Relaxed structures: Mg3Rh2NiIn3

Films of Mg3Rh2NiIn3 with (10-10) faces were cut to different thicknesses. Each has the bulk's composition, and bare surfaces. Indices refer to the conventional cell of the ordered crystal (P-62m). The in-plane lattice was held at the bulk's, and all atoms relaxed.

Mg3Rh2NiIn3 (P-62m), relaxed in PBEsol:
{"group": "P-62m", "cell": {"a": 7.548, "c": 3.128}, "sites": [["In", "3g", 0, 0.2784, 0.5], ["Mg", "3f", 0, 0.6108, 0], ["Ni", "1a", 0, 0, 0], ["Rh", "2d", "1/3", "2/3", 0.5]]}

Mg3Rh2NiIn3 (P-62m), relaxed in r2SCAN+rVV10:
{"group": "P-62m", "cell": {"a": 7.554, "c": 3.128}, "sites": [["In", "3g", 0, 0.2785, 0.5], ["Mg", "3f", 0, 0.6112, 0], ["Ni", "1a", 0, 0, 0], ["Rh", "2d", "1/3", "2/3", 0.5]]}

The (10-10) surface of Mg3Rh2NiIn3 (P-62m), 6.5 Å film, relaxed in r2SCAN:
9
Lattice="3.1484 0 0 0 7.5749 0 0 0 18.0882" pbc="T T F"
Mg 0 2.088 6.465
Rh 1.574 0.025 7.011
In 1.574 4.9 7.071
In 1.574 1.784 9.044
Ni 0 3.902 9.044
Mg 0 6.799 9.044
In 1.574 4.9 11.018
Rh 1.574 0.025 11.078
Mg 0 2.088 11.623

The (10-10) surface of Mg3Rh2NiIn3 (P-62m), 6.5 Å film, relaxed in PBEsol:
9
Lattice="3.1282 0 0 0 7.5485 0 0 0 18.0882" pbc="T T F"
Mg 0 2.085 6.457
Rh 1.564 0.023 7.02
In 1.564 4.888 7.073
In 1.564 1.777 9.044
Ni 0 3.888 9.044
Mg 0 6.762 9.044
In 1.564 4.888 11.015
Rh 1.564 0.023 11.068
Mg 0 2.085 11.631

The (10-10) surface of Mg3Rh2NiIn3 (P-62m), 6.5 Å film, relaxed in r2SCAN+rVV10:
9
Lattice="3.1281 0 0 0 7.5544 0 0 0 18.0882" pbc="T T F"
Mg 0 2.09 6.459
Rh 1.564 0.023 7.014
In 1.564 4.885 7.069
In 1.564 1.778 9.044
Ni 0 3.895 9.044
Mg 0 6.772 9.044
In 1.564 4.885 11.019
Rh 1.564 0.023 11.074
Mg 0 2.09 11.63

The (10-10) surface of Mg3Rh2NiIn3 (P-62m), 13.1 Å film, relaxed in r2SCAN:
18
Lattice="3.1484 0 0 0 7.5749 0 0 0 24.6255" pbc="T T F"
Mg 0 2.067 6.522
Rh 1.574 0.005 7.043
In 1.574 4.91 7.042
Ni 0 3.843 8.937
In 1.574 1.737 9.098
Mg 0 6.781 9.09
In 1.574 4.841 10.804
Rh 1.574 0.019 11.258
Mg 0 2.31 11.632
Mg 0 6.098 12.993
Rh 1.574 3.807 13.367
In 1.574 1.054 13.821
Mg 0 2.993 15.535
In 1.574 5.524 15.528
Ni 0 0.055 15.688
In 1.574 1.122 17.583
Rh 1.574 3.792 17.583
Mg 0 5.854 18.103

The (10-10) surface of Mg3Rh2NiIn3 (P-62m), 13.1 Å film, relaxed in PBEsol:
18
Lattice="3.1282 0 0 0 7.5485 0 0 0 24.6255" pbc="T T F"
Mg 0 2.07 6.527
Rh 1.564 0.009 7.064
In 1.564 4.904 7.054
Ni 0 3.829 8.94
In 1.564 1.729 9.109
Mg 0 6.749 9.104
In 1.564 4.816 10.809
Rh 1.564 0.016 11.261
Mg 0 2.298 11.636
Mg 0 6.072 12.989
Rh 1.564 3.79 13.364
In 1.564 1.041 13.816
Mg 0 2.975 15.521
In 1.564 5.504 15.516
Ni 0 0.055 15.686
In 1.564 1.13 17.571
Rh 1.564 3.783 17.562
Mg 0 5.844 18.099

The (10-10) surface of Mg3Rh2NiIn3 (P-62m), 13.1 Å film, relaxed in r2SCAN+rVV10:
18
Lattice="3.1281 0 0 0 7.5544 0 0 0 24.6255" pbc="T T F"
Mg 0 2.067 6.513
In 1.564 4.889 7.047
Rh 1.564 0 7.051
Ni 0 3.836 8.95
In 1.564 1.73 9.097
Mg 0 6.755 9.095
In 1.564 4.832 10.815
Rh 1.564 0.022 11.259
Mg 0 2.31 11.625
Mg 0 6.087 13
Rh 1.564 3.799 13.367
In 1.564 1.055 13.811
Mg 0 2.978 15.53
In 1.564 5.507 15.528
Ni 0 0.058 15.675
In 1.564 1.112 17.579
Rh 1.564 3.777 17.574
Mg 0 5.844 18.113

The (10-10) surface of Mg3Rh2NiIn3 (P-62m), 19.6 Å film, relaxed in r2SCAN:
27
Lattice="3.1484 0 0 0 7.5749 0 0 0 31.1628" pbc="T T F"
Mg 0 2.039 6.491
In 1.574 4.875 7.036
Rh 1.574 7.554 7.041
Ni 0 3.847 8.961
In 1.574 1.74 9.072
Mg 0 6.769 9.082
In 1.574 4.85 10.827
Rh 1.574 0.026 11.238
Mg 0 2.331 11.605
Mg 0 6.102 13.023
Rh 1.574 3.803 13.381
In 1.574 1.072 13.778
Ni 0 0.001 15.581
Mg 0 2.98 15.581
In 1.574 5.475 15.581
In 1.574 1.072 17.384
Rh 1.574 3.803 17.781
Mg 0 6.102 18.139
Mg 0 2.331 19.558
Rh 1.574 0.026 19.925
In 1.574 4.85 20.336
In 1.574 1.74 22.091
Mg 0 6.769 22.081
Ni 0 3.847 22.202
In 1.574 4.875 24.127
Rh 1.574 7.554 24.121
Mg 0 2.039 24.672

The (10-10) surface of Mg3Rh2NiIn3 (P-62m), 19.6 Å film, relaxed in PBEsol:
27
Lattice="3.1282 0 0 0 7.5485 0 0 0 31.1628" pbc="T T F"
Mg 0 2.047 6.509
In 1.564 4.874 7.059
Rh 1.564 7.536 7.072
Ni 0 3.834 8.974
In 1.564 1.732 9.096
Mg 0 6.738 9.106
In 1.564 4.828 10.843
Rh 1.564 0.022 11.252
Mg 0 2.319 11.618
Mg 0 6.079 13.033
Rh 1.564 3.787 13.39
In 1.564 1.065 13.782
Mg 0 2.962 15.581
In 1.564 5.451 15.581
Ni 0 7.546 15.581
In 1.564 1.065 17.381
Rh 1.564 3.787 17.773
Mg 0 6.079 18.13
Mg 0 2.319 19.545
Rh 1.564 0.022 19.911
In 1.564 4.828 20.32
In 1.564 1.732 22.067
Mg 0 6.738 22.056
Ni 0 3.834 22.189
In 1.564 4.874 24.103
Rh 1.564 7.536 24.091
Mg 0 2.047 24.654

The (10-10) surface of Mg3Rh2NiIn3 (P-62m), 19.6 Å film, relaxed in r2SCAN+rVV10:
27
Lattice="3.1281 0 0 0 7.5544 0 0 0 31.1628" pbc="T T F"
Mg 0 2.038 6.495
In 1.564 4.857 7.054
Rh 1.564 7.53 7.059
Ni 0 3.837 8.981
In 1.564 1.731 9.083
Mg 0 6.742 9.097
In 1.564 4.839 10.844
Rh 1.564 0.026 11.247
Mg 0 2.327 11.609
Mg 0 6.091 13.035
Rh 1.564 3.795 13.388
In 1.564 1.073 13.78
Ni 0 0.005 15.581
Mg 0 2.969 15.581
In 1.564 5.461 15.581
In 1.564 1.073 17.383
Rh 1.564 3.795 17.775
Mg 0 6.091 18.128
Mg 0 2.327 19.554
Rh 1.564 0.026 19.916
In 1.564 4.839 20.318
In 1.564 1.731 22.08
Mg 0 6.742 22.066
Ni 0 3.837 22.182
In 1.564 4.857 24.109
Rh 1.564 7.53 24.103
Mg 0 2.038 24.668
